Relaxed structures: ScMo3Fe8

One point defect at a time was put into ScMo3Fe8: Mo vacancy (next to 12 Fe, 3 Mo and 1 Sc); Mo vacancy (next to 12 Fe and 4 Mo). The perfect cell has 36 atoms. Its lattice was held, and the atoms relaxed.

ScMo3Fe8 (P3m1), spin-polarized, relaxed in r2SCAN+rVV10 (doubtful):
{"group": "P3m1", "cell": {"a": 4.827, "c": 7.859}, "sites": [["Fe", "1c", "2/3", "1/3", 0.4334], ["Fe", "1c", "2/3", "1/3", 0.9334], ["Fe", "3d", 0.0046, 0.5023, 0.186], ["Fe", "3d", 0.3285, 0.1642, 0.6829], ["Mo", "1a", 0, 0, 0.3874], ["Mo", "1b", "1/3", "2/3", 0.4946], ["Mo", "1b", "1/3", "2/3", 0.8626], ["Sc", "1a", 0, 0, 0.9979]]}

A neutral Mo vacancy (next to 12 Fe, 3 Mo and 1 Sc) in ScMo3Fe8 (P3m1), 36-atom cell, spin-polarized, relaxed in r2SCAN (doubtful):
{"group": "P31m", "cell": {"a": 8.389, "c": 7.886}, "sites": [["Fe", "3c", 0, 0.5005, 0.8124], ["Fe", "3c", 0, 0.6674, 0.0654], ["Fe", "3c", 0, 0.6744, 0.5667], ["Fe", "3c", 0, 0.8378, 0.3165], ["Fe", "6d", 0.1649, 0.3375, 0.8129], ["Fe", "6d", 0.1677, 0.6651, 0.3185], ["Mo", "2b", "1/3", "2/3", 0.6138], ["Mo", "3c", 0, 0.3337, 0.1401], ["Mo", "3c", 0, 0.3347, 0.5039], ["Sc", "1a", 0, 0, 0.9882], ["Sc", "2b", "1/3", "2/3", 0.0042]]}

A neutral Mo vacancy (next to 12 Fe, 3 Mo and 1 Sc) in ScMo3Fe8 (P3m1), 36-atom cell, spin-polarized, relaxed in PBEsol (doubtful):
{"group": "P31m", "cell": {"a": 8.063, "c": 7.678}, "sites": [["Fe", "3c", 0, 0.4961, 0.815], ["Fe", "3c", 0, 0.6578, 0.5631], ["Fe", "3c", 0, 0.6696, 0.0672], ["Fe", "3c", 0, 0.8381, 0.318], ["Fe", "6d", 0.1648, 0.3367, 0.8098], ["Fe", "6d", 0.1697, 0.6656, 0.3179], ["Mo", "2b", "1/3", "2/3", 0.6197], ["Mo", "3c", 0, 0.3219, 0.503], ["Mo", "3c", 0, 0.3336, 0.1454], ["Sc", "1a", 0, 0, 0.9818], ["Sc", "2b", "1/3", "2/3", 0.0024]]}

A neutral Mo vacancy (next to 12 Fe, 3 Mo and 1 Sc) in ScMo3Fe8 (P3m1), 36-atom cell, spin-polarized, relaxed in r2SCAN+rVV10 (doubtful):
{"group": "P31m", "cell": {"a": 8.361, "c": 7.859}, "sites": [["Fe", "3c", 0, 0.5005, 0.8124], ["Fe", "3c", 0, 0.6675, 0.0654], ["Fe", "3c", 0, 0.6745, 0.5667], ["Fe", "3c", 0, 0.8378, 0.3167], ["Fe", "6d", 0.1648, 0.3374, 0.813], ["Fe", "6d", 0.1676, 0.6649, 0.3185], ["Mo", "2b", "1/3", "2/3", 0.6139], ["Mo", "3c", 0, 0.3335, 0.1389], ["Mo", "3c", 0, 0.3336, 0.5051], ["Sc", "1a", 0, 0, 0.9873], ["Sc", "2b", "1/3", "2/3", 0.0039]]}

A neutral Mo vacancy (next to 12 Fe and 4 Mo) in ScMo3Fe8 (P3m1), 36-atom cell, spin-polarized, relaxed in r2SCAN (doubtful):
{"group": "P31m", "cell": {"a": 8.389, "c": 7.886}, "sites": [["Fe", "3c", 0, 0.1636, 0.8137], ["Fe", "3c", 0, 0.3291, 0.566], ["Fe", "3c", 0, 0.3358, 0.0658], ["Fe", "3c", 0, 0.502, 0.3171], ["Fe", "6d", 0.1634, 0.8329, 0.3188], ["Fe", "6d", 0.1676, 0.5035, 0.8126], ["Mo", "1a", 0, 0, 0.1479], ["Mo", "2b", "1/3", "2/3", 0.1418], ["Mo", "2b", "1/3", "2/3", 0.5035], ["Mo", "3c", 0, 0.6655, 0.61], ["Sc", "3c", 0, 0.6674, 0.0032]]}

A neutral Mo vacancy (next to 12 Fe and 4 Mo) in ScMo3Fe8 (P3m1), 36-atom cell, spin-polarized, relaxed in PBEsol (doubtful):
{"group": "P31m", "cell": {"a": 8.063, "c": 7.678}, "sites": [["Fe", "3c", 0, 0.1611, 0.8041], ["Fe", "3c", 0, 0.3321, 0.0611], ["Fe", "3c", 0, 0.3434, 0.5619], ["Fe", "3c", 0, 0.5028, 0.3124], ["Fe", "6d", 0.1645, 0.8321, 0.3201], ["Fe", "6d", 0.1698, 0.5051, 0.8127], ["Mo", "1a", 0, 0, 0.1694], ["Mo", "2b", "1/3", "2/3", 0.1471], ["Mo", "2b", "1/3", "2/3", 0.5073], ["Mo", "3c", 0, 0.677, 0.6198], ["Sc", "3c", 0, 0.6711, 0.0008]]}

A neutral Mo vacancy (next to 12 Fe and 4 Mo) in ScMo3Fe8 (P3m1), 36-atom cell, spin-polarized, relaxed in r2SCAN+rVV10 (doubtful):
{"group": "P31m", "cell": {"a": 8.361, "c": 7.859}, "sites": [["Fe", "3c", 0, 0.1636, 0.8135], ["Fe", "3c", 0, 0.3291, 0.5661], ["Fe", "3c", 0, 0.3357, 0.0659], ["Fe", "3c", 0, 0.502, 0.3173], ["Fe", "6d", 0.1633, 0.8328, 0.3187], ["Fe", "6d", 0.1677, 0.5036, 0.8127], ["Mo", "1a", 0, 0, 0.1474], ["Mo", "2b", "1/3", "2/3", 0.1408], ["Mo", "2b", "1/3", "2/3", 0.5038], ["Mo", "3c", 0, 0.6666, 0.6106], ["Sc", "3c", 0, 0.6673, 0.0031]]}
